Crystal record: K2Na2HgAs2 (R-3m)

The starting structure is a calculated one from the Open Quantum Materials Database.

How was it computed?
The geometry is from HSE06 (our DFT code, 420 eV cutoff) under symmetry constraints. Single-point runs followed with G0W0@HSE06 (VASP). Values from r2SCAN (our DFT code) follow a separate relaxation.

Computing times, on virtual CPUs of a shared AMD EPYC server
Method | k-points | One run
HSE06 (our DFT code) | 5×5×5 | 32 s on 4 CPUs
r2SCAN (our DFT code) | 5×5×5 | 37 s on 1 CPU
mBEEF (VASP) | 5×5×5 | not given
LAK (VASP) | 5×5×5 | not given
DD-r2SCANH (VASP) | 3×3×3 | not given
G0W0@HSE06 (VASP) | 3×3×3 | not given
evGW@r2SCAN (VASP) | 3×3×3 | not given
RPA@r2SCAN (VASP) | n/a | not given
One run is the wall time to compute the 7-atom cell from scratch, at fixed geometry with those k-points, plus any analysis of its bands, orbitals and charges, which differs between methods. One run of DD-r2SCANH (VASP) leaves out the run for its permittivity. The RPA's time for a cell covers about twenty starts of its program, on the primitive cell and several k-meshes, which count as one run.

The G0W0@HSE06 gap is rough, as its basis and k-mesh aren't fully converged. Spin-orbit coupling is left out of the properties listed below, though the crystal holds Hg.

What does the calculation predict?
Band gap (eV): HSE06 gives 1.28, G0W0@HSE06 gives 1.82, r2SCAN gives 1.05
Formation energy (eV/atom): HSE06 gives −0.468, r2SCAN gives −0.519
Volume per atom (Å³): HSE06 gives 33.97, r2SCAN gives 33.42
Harmonic-mean electron mass (m_e): r2SCAN gives 0.259

In HSE06 the gap is direct. evGW@r2SCAN tends to overestimate gaps. The self-consistent evGW@r2SCAN in the program VASP gives a band gap of 2.00 eV. Local-orbital LDA in the program SIESTA disagrees on the volume per atom, giving 30.69 Å³.

What is known of its stability?
At 0 K, HSE06 finds no imaginary vibration at the zone centre, though the machine-learned potential PET-MAD-S 1.6 finds almost no stiffness against one strain. The RPA's numerical error is about 5 meV per atom in a crystal with a clear gap and 15 in one without, or at times three times that, so it doesn't resolve smaller differences. In RPA@r2SCAN (VASP), at the HSE06 geometry, this crystal's formation energy from the elements is −0.476 eV/atom.

Where are the atoms?
The crystal is trigonal (R-3m). Its primitive cell in POSCAR format:
K2Na2HgAs2
1.0
-5.3697 0 0
2.6848 -4.6503 0
2.6848 1.5501 9.5223
Na K As Hg
2 2 2 1
Direct
0.7911 0.3955 0.1866
0.2089 0.6045 0.8134
0.4129 0.2065 0.6194
0.5871 0.7935 0.3806
0.1736 0.0868 0.2604
0.8264 0.9132 0.7396
0 0 0